Hg4SeS (R-3m)

This crystal was derived from In2S (R-3m) by making a 2 + 2 superlattice of S and Se (0001) planes, then replacing In by Hg.

Method
Our DFT code relaxed the cell in PBEsol, with our DFT code's soft PAW datasets, plane waves to 420 eV, Gaussian smearing of 0.1 eV. That geometry also served for the hybrid HSE06 (our DFT code) and TASK (VASP). A copy was also relaxed with the machine-learned potential MACE-MPA-0.

Computing times, on virtual CPUs of a shared Intel Xeon server
Method | k-points | One run
PBEsol (our DFT code) | 8×8×8 | 2.6 min on 2 CPUs
TASK (VASP) | 8×8×8 | not given
r2SCAN (our DFT code) | 8×8×8 | 85 s on 2 CPUs
HSE06 (our DFT code) | 8×8×8 | 3.5 min on 16 CPUs
MACE-MPA-0 | n/a | under 1 s on 1 CPU
One run is the wall time to compute the 12-atom cell from scratch, at fixed geometry with those k-points, plus any analysis of its bands, orbitals and charges, which differs between methods.

A machine-learned potential finds that this structure, once disturbed, distorts and gains at least 136 meV per atom. The formation energy's elemental references include the S8 molecule. HSE06 tends to make a metal's bands too wide and its moments too large, so a GGA is often nearer to measurement. TASK is a meta-GGA for band gaps, whose exchange depends strongly on the kinetic energy density, with LDA correlation. The density of states is a broadened average over interpolated bands, and can be 20% or more from the value at the Fermi level itself.

Structure
data_Hg4SeS
_symmetry_space_group_name_H-M 'R-3m'
_symmetry_Int_Tables_number 166
_cell_length_a 3.933
_cell_length_b 3.933
_cell_length_c 61.69
_cell_angle_alpha 90
_cell_angle_beta 90
_cell_angle_gamma 120
loop_
_atom_site_label
_atom_site_fract_x
_atom_site_fract_y
_atom_site_fract_z
Se1 0 0 0.0405
S1 0 0 0.4616
Hg1 0 0 0.3186
Hg2 0 0 0.1816
Hg3 0 0 0.4028
Hg4 0 0 0.101

Properties
Method | Formation energy (eV/atom) | Volume per atom (Å³) | Density of states within 0.4 eV of E_F (states/eV per atom)
PBEsol | −0.021 | 22.96 | 0.33
HSE06 | n/a | n/a | 0.23
MACE-MPA-0 | 0.031 | 24.96 | n/a
TASK | n/a | n/a | 0.26

It has no band gap in PBEsol. It has none in HSE06 either.

Stability
At 0 K, MACE-MPA-0 finds it unstable, with imaginary vibration at the zone centre (down to 47i cm⁻¹).